Relaxed structures: In5SnSb3Te

A uniaxial stress strained In5SnSb3Te along [010]. Positive strain is tensile. Indices refer to the conventional cell of the ordered crystal (P1). On the tetragonal axes of the simpler crystal in which Sb and Te aren't told apart, [010] is of the type <111>. The atoms and the rest of the lattice relaxed, so that the only stress is the imposed one.

In5SnSb3Te (P1), relaxed in GAM (VASP):
10
Lattice="-2.7819 0.0104 -6.2231 -1.3741 7.6324 -3.1137 5.5595 0.0103 -6.2224" pbc="T T T"
In 1.316 4.734 -11.774
Te 2.748 2.382 -10.483
Sb 1.391 6.923 -9.836
In -4.152 7.638 -9.335
Sb -2.802 5.404 -7.997
In 1.292 1.538 -7.922
In -0.027 6.174 -7.37
Sb 1.365 3.883 -6.16
In 0.082 3.122 -3.623
Sn 1.358 0.806 -2.435

In5SnSb3Te (P1), -1.2% uniaxial strain along [010], relaxed in r2SCAN (our DFT code):
10
Lattice="-2.6661 0.0115 -6.0395 -1.302 7.4061 -3.0301 5.3004 0.0276 -6.0265" pbc="T T T"
In 1.252 4.61 -11.411
Te 2.61 2.322 -10.165
Sb 1.329 6.73 -9.537
Sb -2.685 5.242 -7.772
In 1.218 1.492 -7.69
In -0.026 6.014 -7.135
In -2.636 0.026 -6.044
Sb 1.292 3.767 -5.987
In 0.088 3.024 -3.518
Sn 1.286 0.792 -2.368

In5SnSb3Te (P1), -1.2% uniaxial strain along [010], relaxed in PBEsol (our DFT code):
10
Lattice="-2.6517 0.0104 -6.005 -1.293 7.3633 -3.0124 5.2699 0.0285 -5.9913" pbc="T T T"
In 1.247 4.579 -11.338
Te 2.594 2.307 -10.104
Sb 1.326 6.693 -9.478
In 1.216 1.483 -7.651
Sb -2.672 5.208 -7.728
In -0.028 5.977 -7.097
In -2.617 0.033 -6
Sb 1.284 3.745 -5.957
In 0.081 3.009 -3.505
Sn 1.277 0.788 -2.356

In5SnSb3Te (P1), -2.4% uniaxial strain along [010], relaxed in r2SCAN (our DFT code):
10
Lattice="-2.6467 0.0136 -6.0697 -1.2739 7.4314 -3.0557 5.2231 0.0493 -6.04" pbc="T T T"
In 1.228 4.649 -11.458
Te 2.554 2.348 -10.209
Sb 1.305 6.764 -9.582
Sb -2.662 5.261 -7.821
In 1.197 1.514 -7.717
In -0.021 6.045 -7.169
In -2.606 0.031 -6.074
Sb 1.266 3.786 -6.014
In 0.089 3.041 -3.536
Sn 1.262 0.801 -2.381

In5SnSb3Te (P1), -2.4% uniaxial strain along [010], relaxed in PBEsol (our DFT code):
10
Lattice="-2.6328 0.0132 -6.0346 -1.2657 7.3883 -3.0384 5.1926 0.0504 -6.0037" pbc="T T T"
In 1.222 4.619 -11.385
Te 2.536 2.334 -10.146
Sb 1.302 6.727 -9.522
Sb -2.649 5.23 -7.775
In 1.193 1.504 -7.677
In -0.022 6.005 -7.13
In -2.587 0.04 -6.03
Sb 1.258 3.763 -5.982
In 0.08 3.027 -3.521
Sn 1.253 0.797 -2.371

In5SnSb3Te (P1), -3.6% uniaxial strain along [010], relaxed in r2SCAN (our DFT code):
10
Lattice="-2.629 0.0171 -6.1009 -1.2442 7.4569 -3.084 5.1431 0.0736 -6.0532" pbc="T T T"
In 1.203 4.691 -11.51
Te 2.494 2.378 -10.254
Sb 1.28 6.801 -9.63
Sb -2.639 5.284 -7.872
In 1.174 1.538 -7.745
In -0.014 6.075 -7.205
In -2.578 0.039 -6.106
Sb 1.239 3.807 -6.039
In 0.089 3.059 -3.554
Sn 1.239 0.81 -2.395

In5SnSb3Te (P1), -3.6% uniaxial strain along [010], relaxed in PBEsol (our DFT code):
10
Lattice="-2.6163 0.0163 -6.0667 -1.2352 7.4141 -3.0672 5.112 0.0758 -6.0165" pbc="T T T"
In 1.195 4.663 -11.436
Te 2.476 2.365 -10.192
Sb 1.277 6.765 -9.57
Sb -2.627 5.252 -7.828
In 1.168 1.528 -7.706
In -0.016 6.037 -7.167
In -2.559 0.047 -6.062
Sb 1.232 3.785 -6.009
In 0.082 3.045 -3.54
Sn 1.228 0.807 -2.385

In5SnSb3Te (P1), -3.6% uniaxial strain along [010], relaxed in GAM (VASP):
10
Lattice="-2.7153 0.0146 -6.2993 -1.2907 7.7035 -3.1782 5.325 0.067 -6.2556" pbc="T T T"
In 1.247 4.839 -11.891
Te 2.589 2.452 -10.593
Sb 1.322 7.017 -9.951
Sb -2.722 5.455 -8.119
In 1.227 1.599 -7.985
In -0.013 6.259 -7.454
In -2.678 0.014 -6.299
Sb 1.29 3.938 -6.224
In 0.082 3.166 -3.669
Sn 1.289 0.83 -2.473

In5SnSb3Te (P1), -3.6% uniaxial strain along [010], other dimensions held, relaxed in r2SCAN (our DFT code):
10
Lattice="-2.5919 0.0098 -6.0149 -1.2796 7.3792 -3.0094 5.1811 0.0104 -6.0148" pbc="T T T"
In 1.239 4.589 -11.36
Te 2.541 2.29 -10.142
Sb 1.296 6.688 -9.496
In 1.212 1.479 -7.661
Sb -2.631 5.211 -7.741
In -0.016 5.986 -7.098
In -2.538 0.036 -6.015
Sb 1.249 3.735 -5.967
In 0.087 3.015 -3.502
Sn 1.247 0.782 -2.374

In5SnSb3Te (P1), -3.6% uniaxial strain along [010], other dimensions held, relaxed in PBEsol (our DFT code):
10
Lattice="-2.5771 0.0115 -5.9797 -1.2728 7.3335 -2.9938 5.1521 0.0116 -5.9798" pbc="T T T"
In 1.235 4.558 -11.289
Te 2.525 2.278 -10.078
Sb 1.293 6.649 -9.438
Sb -2.619 5.18 -7.697
In 1.208 1.466 -7.622
In -0.016 5.945 -7.061
In -2.517 0.049 -5.97
Sb 1.241 3.71 -5.939
In 0.08 3.002 -3.49
Sn 1.234 0.779 -2.365
